Relaxed structures: Te5Se

Films of Te5Se with (100) faces were cut to different thicknesses. Each has the bulk's composition, and bare surfaces. Indices refer to the conventional cell of the ordered crystal (C2). The in-plane lattice was held at the bulk's, and all atoms relaxed.

Te5Se (C2), relaxed in PBE (VASP):
{"group": "C2", "cell": {"a": 13.852, "b": 4.547, "c": 7.701, "beta": 123.1}, "sites": [["Se", "2a", 0, 0.9423, 0], ["Te", "2b", 0, 0.3831, 0.5], ["Te", "4c", 0.162, 0.2937, 0.0278], ["Te", "4c", 0.1686, 0.7936, 0.532]]}

The (100) surface of Te5Se (C2), 5.8 Å film, relaxed in PBE (VASP):
6
Lattice="7.6994 0 0 0 4.5492 0 0 0 16.9089" pbc="T T F"
Te 6.28 0.754 6.847
Te 2.695 3.04 6.902
Se 3.826 0.748 8.454
Te 7.676 3.036 8.454
Te 4.957 3.04 10.007
Te 1.371 0.754 10.062

The (100) surface of Te5Se (C2), 11.7 Å film, relaxed in PBE (VASP):
12
Lattice="7.6994 0 0 0 4.5492 0 0 0 22.7426" pbc="T T F"
Te 7.096 0.187 6.127
Te 2.166 3.377 7.285
Te 7.362 2.241 8.073
Se 3.856 1.879 8.625
Te 0.72 0.281 10.077
Te 4.789 3.409 10.564
Te 6.677 1.134 12.179
Te 3.046 2.555 12.665
Se 7.61 4.153 14.118
Te 4.105 4.515 14.67
Te 1.601 1.102 15.457
Te 4.37 2.461 16.616

The (100) surface of Te5Se (C2), 17.5 Å film, relaxed in PBE (VASP):
18
Lattice="7.6994 0 0 0 4.5492 0 0 0 28.5762" pbc="T T F"
Te 7.158 0.051 6.129
Te 2.198 3.205 7.322
Te 7.374 2.097 8.082
Se 3.846 1.674 8.679
Te 0.65 0.153 10.157
Te 4.865 3.232 10.556
Te 6.614 0.914 12.375
Te 2.722 3.172 12.403
Te 3.79 1.261 14.288
Se 7.64 3.862 14.288
Te 0.967 0.914 16.202
Te 4.859 3.172 16.173
Te 2.716 3.232 18.02
Te 6.931 0.153 18.419
Se 3.735 1.674 19.897
Te 0.207 2.097 20.495
Te 5.383 3.205 21.255
Te 0.423 0.051 22.447
